Relaxed structures: CaF2

One point defect at a time was put into CaF2: F vacancy (3-fold site); Ca vacancy. The perfect cell has 24 atoms. Its lattice was held, and the atoms relaxed.

A neutral F vacancy (3-fold site) in CaF2 (Pnma), 24-atom cell, spin-polarized, relaxed in PBEsol (Quantum ESPRESSO):
23
Lattice="3.5613 -5.9019 0 3.5613 5.9019 0 -3.5613 0 6.9487" pbc="T T T"
F 4.452 -0.829 0.494
F 0.89 -0.839 0.551
Ca 4.452 1.487 0.737
Ca 0.89 1.466 0.786
F 2.689 -2.832 1.134
F 2.653 3.07 1.134
F -0.894 0.096 2.338
F 2.674 0.096 2.338
Ca 0.89 -1.485 2.737
Ca 4.452 -1.484 2.697
F 0.89 -3.804 2.93
F 0.89 2.114 2.958
F 2.666 -2.122 4.008
F 2.676 3.78 4.008
Ca -0.889 1.459 4.217
Ca 2.67 1.459 4.217
F 0.89 -0.105 4.613
F 4.452 -0.146 4.611
F 0.89 2.858 5.831
Ca -0.924 -1.448 6.19
Ca 2.704 -1.448 6.19
F -0.91 0.859 6.425
F 2.69 0.859 6.425

A neutral Ca vacancy in CaF2 (Pnma), 24-atom cell, spin-polarized, relaxed in PBEsol (Quantum ESPRESSO):
23
Lattice="3.5613 -5.9019 0 3.5613 5.9019 0 -3.5613 0 6.9487" pbc="T T T"
F 4.452 -0.723 0.415
F 0.89 -0.896 0.451
Ca 0.89 1.449 0.851
F 2.951 -2.556 1.208
F 2.391 3.346 1.208
F -0.71 0.013 2.45
F 2.491 0.013 2.45
Ca 0.89 -1.679 2.585
Ca 4.452 -1.37 2.648
F 0.89 -3.885 3.01
F 0.89 2.113 2.997
F 2.677 -2.141 3.989
F 2.665 3.761 3.989
Ca -0.866 1.462 4.239
Ca 2.647 1.462 4.239
F 0.89 -0.196 4.678
F 4.452 -0.159 4.652
F 0.89 2.828 5.631
F 0.89 -3.08 5.825
Ca -0.883 -1.457 6.143
Ca 2.664 -1.457 6.143
F -0.944 0.837 6.414
F 2.725 0.837 6.414
